Relaxed structures: YSc2InN4

In YSc2InN4, one Sc atom in 8 (site 1 of 2) was replaced by Ti, Zr or Hf. All runs used one cell of 32 atoms, in which the atoms and the lattice relaxed.

YSc2InN4 (P4mm), relaxed in PBEsol (VASP):
{"group": "P4mm", "cell": {"a": 3.269, "c": 9.286}, "sites": [["In", "1a", 0, 0, 0.9881], ["N", "1a", 0, 0, 0.2677], ["N", "1a", 0, 0, 0.7428], ["N", "1b", 0.5, 0.5, 0.5109], ["N", "1b", 0.5, 0.5, 0.9914], ["Sc", "1a", 0, 0, 0.5063], ["Sc", "1b", 0.5, 0.5, 0.7425], ["Y", "1b", 0.5, 0.5, 0.2503]]}

Ti substituting for Sc (site 1 of 2) in YSc2InN4 (P4mm), 1 in 8, spin-polarized, relaxed in PBEsol (VASP):
{"group": "I4mm", "cell": {"a": 6.512, "c": 18.549}, "sites": [["In", "8c", 0.2486, 0.2486, 0.2565], ["N", "2a", 0, 0, 0.2565], ["N", "2a", 0, 0, 0.4886], ["N", "2a", 0, 0, 0.7548], ["N", "2a", 0, 0, 0.9933], ["N", "4b", 0, 0.5, 0.2542], ["N", "4b", 0, 0.5, 0.4945], ["N", "8c", 0.2431, 0.2431, 0.3789], ["N", "8c", 0.2496, 0.2496, 0.6149], ["Sc", "2a", 0, 0, 0.8782], ["Sc", "4b", 0, 0.5, 0.379], ["Sc", "8c", 0.2477, 0.2477, 0.9967], ["Ti", "2a", 0, 0, 0.385], ["Y", "2a", 0, 0, 0.126], ["Y", "2a", 0, 0, 0.6263], ["Y", "4b", 0, 0.5, 0.124]]}

Zr substituting for Sc (site 1 of 2) in YSc2InN4 (P4mm), 1 in 8, spin-polarized, relaxed in PBEsol (VASP):
{"group": "I4mm", "cell": {"a": 6.546, "c": 18.57}, "sites": [["In", "8c", 0.2491, 0.2491, 0.7543], ["N", "2a", 0, 0, 0.2544], ["N", "2a", 0, 0, 0.4937], ["N", "2a", 0, 0, 0.7548], ["N", "2a", 0, 0, 0.9945], ["N", "4b", 0, 0.5, 0.2545], ["N", "4b", 0, 0.5, 0.495], ["N", "8c", 0.2473, 0.2473, 0.3786], ["N", "8c", 0.2499, 0.2499, 0.6167], ["Sc", "2a", 0, 0, 0.8784], ["Sc", "4b", 0, 0.5, 0.3791], ["Sc", "8c", 0.2476, 0.2476, 0.9977], ["Y", "2a", 0, 0, 0.1252], ["Y", "2a", 0, 0, 0.6246], ["Y", "4b", 0, 0.5, 0.1242], ["Zr", "2a", 0, 0, 0.3799]]}

Hf substituting for Sc (site 1 of 2) in YSc2InN4 (P4mm), 1 in 8, spin-polarized, relaxed in PBEsol (VASP):
{"group": "I4mm", "cell": {"a": 6.542, "c": 18.544}, "sites": [["Hf", "2a", 0, 0, 0.3798], ["In", "8c", 0.2491, 0.2491, 0.7542], ["N", "2a", 0, 0, 0.2557], ["N", "2a", 0, 0, 0.4933], ["N", "2a", 0, 0, 0.755], ["N", "2a", 0, 0, 0.9943], ["N", "4b", 0, 0.5, 0.2545], ["N", "4b", 0, 0.5, 0.495], ["N", "8c", 0.245, 0.245, 0.3785], ["N", "8c", 0.25, 0.25, 0.6169], ["Sc", "2a", 0, 0, 0.8784], ["Sc", "4b", 0, 0.5, 0.379], ["Sc", "8c", 0.248, 0.248, 0.9976], ["Y", "2a", 0, 0, 0.1254], ["Y", "2a", 0, 0, 0.6244], ["Y", "4b", 0, 0.5, 0.1242]]}
